Crystal record: ZrTi9Ge6 (Amm2)

The starting structure is that of Ti5Ge3 (P6_3/mcm), with 1/10 of the Ti replaced by Zr in one ordered arrangement.

How was it computed?
GPAW relaxed the cell in PBEsol, with GPAW's PBE PAW data sets, plane waves to 550 eV, Gaussian smearing of 0.1 eV. A copy was also relaxed with the machine-learned potential PET-OMat-S and r2SCAN (VASP).

Computing times, on virtual CPUs of a shared server
Method | k-points | One run
PBEsol (GPAW) | 7×5×5 | 3.7 min on 8 CPUs
r2SCAN (VASP) | 7×5×5 | not given
PET-OMat-S | n/a | under 1 s on 1 CPU
One run is the wall time to compute the 16-atom cell from scratch, at fixed geometry with those k-points, plus any analysis of its bands, orbitals and charges, which differs between methods.

The density of states is a broadened average over interpolated bands, and can be 20% or more from the value at the Fermi level itself.

Where are the atoms?
data_ZrTi9Ge6
_symmetry_space_group_name_H-M 'Amm2'
_symmetry_Int_Tables_number 38
_cell_length_a 5.178
_cell_length_b 13.257
_cell_length_c 7.46
_cell_angle_alpha 90
_cell_angle_beta 90
_cell_angle_gamma 90
loop_
_atom_site_label
_atom_site_fract_x
_atom_site_fract_y
_atom_site_fract_z
Ti1 0 0.371 0.3711
Ti2 0.5 0.1273 0.1275
Ti3 0.2494 0.3348 0.0005
Ti4 0 0 0.2385
Ge1 0 0.1945 0.1935
Ge2 0 0 0.6074
Ge3 0.5 0.3003 0.3067
Ge4 0.5 0 0.3873
Zr1 0.5 0 0.7669

What does the calculation predict?
Formation energy (eV/atom): PBEsol gives −0.785, PET-OMat-S gives −0.716
Volume per atom (Å³): PBEsol gives 16.00, PET-OMat-S gives 16.55, r2SCAN gives 16.42
Bulk modulus (GPa): PET-OMat-S gives 124
Density of states within 0.4 eV of E_F (states/eV per atom): PBEsol gives 0.72, r2SCAN gives 0.66

It has no band gap in PBEsol, and the states at the Fermi level are mainly Ti d.

What is known of its stability?
At 0 K, PET-OMat-S finds no imaginary vibration in a supercell of 32 atoms.